Relaxed structures: Hf3TiO8

In Hf3TiO8, every Ti atom was replaced by Si, Zr, Sn or W. Each began in the structure of Hf3TiO8, and the atoms and the lattice relaxed within its symmetry.

Hf3TiO8 (Amm2), unstable to distortion according to a learned potential, relaxed in PBEsol (VASP):
{"group": "Amm2", "cell": {"a": 3.513, "b": 7.018, "c": 10.264}, "sites": [["Hf", "2b", 0.5, 0, 0.9991], ["Hf", "4d", 0, 0.2472, 0.75], ["O", "2a", 0, 0, 0.1501], ["O", "2a", 0, 0, 0.4131], ["O", "2a", 0, 0, 0.6523], ["O", "2a", 0, 0, 0.8992], ["O", "4e", 0.5, 0.2409, 0.5938], ["O", "4e", 0.5, 0.2466, 0.3484], ["Ti", "2b", 0.5, 0, 0.5016]]}

Hf3SiO8 (Amm2), unstable to distortion according to a learned potential, relaxed in PBEsol (VASP):
{"group": "Amm2", "cell": {"a": 3.6, "b": 6.588, "c": 10.6}, "sites": [["Hf", "2b", 0.5, 0, 0.004], ["Hf", "4d", 0, 0.25, 0.2594], ["O", "2a", 0, 0, 0.1485], ["O", "2a", 0, 0, 0.4271], ["O", "2a", 0, 0, 0.6741], ["O", "2a", 0, 0, 0.9097], ["O", "4e", 0.5, 0.2127, 0.3445], ["O", "4e", 0.5, 0.2141, 0.5762], ["Si", "2b", 0.5, 0, 0.4764]]}

Hf3SnO8 (Amm2), unstable to distortion according to a learned potential, relaxed in PBEsol (VASP):
{"group": "Amm2", "cell": {"a": 3.539, "b": 7.156, "c": 10.417}, "sites": [["Hf", "2b", 0.5, 0, 0.9981], ["Hf", "4d", 0, 0.2497, 0.7496], ["O", "2a", 0, 0, 0.153], ["O", "2a", 0, 0, 0.4013], ["O", "2a", 0, 0, 0.6548], ["O", "2a", 0, 0, 0.9026], ["O", "4e", 0.5, 0.245, 0.8463], ["O", "4e", 0.5, 0.25, 0.0974], ["Sn", "2b", 0.5, 0, 0.5035]]}

Hf3WO8 (Amm2), relaxed in PBEsol (VASP):
{"group": "Amm2", "cell": {"a": 3.537, "b": 7.096, "c": 10.049}, "sites": [["Hf", "2b", 0.5, 0, 0.0005], ["Hf", "4d", 0, 0.2473, 0.7492], ["O", "2a", 0, 0, 0.1457], ["O", "2a", 0, 0, 0.3993], ["O", "2a", 0, 0, 0.637], ["O", "2a", 0, 0, 0.8921], ["O", "4e", 0.5, 0.247, 0.606], ["O", "4e", 0.5, 0.249, 0.3581], ["W", "2b", 0.5, 0, 0.4987]]}

Hf3ZrO8 (Amm2), held on the lattice of Hf3TiO8, relaxed in PBEsol (VASP):
{"group": "Amm2", "cell": {"a": 3.513, "b": 7.017, "c": 10.263}, "sites": [["Hf", "2b", 0.5, 0, 0.9994], ["Hf", "4d", 0, 0.2496, 0.25], ["O", "2a", 0, 0, 0.1466], ["O", "2a", 0, 0, 0.3949], ["O", "2a", 0, 0, 0.6475], ["O", "2a", 0, 0, 0.8972], ["O", "4e", 0.5, 0.2478, 0.8529], ["O", "4e", 0.5, 0.2486, 0.104], ["Zr", "2b", 0.5, 0, 0.5005]]}
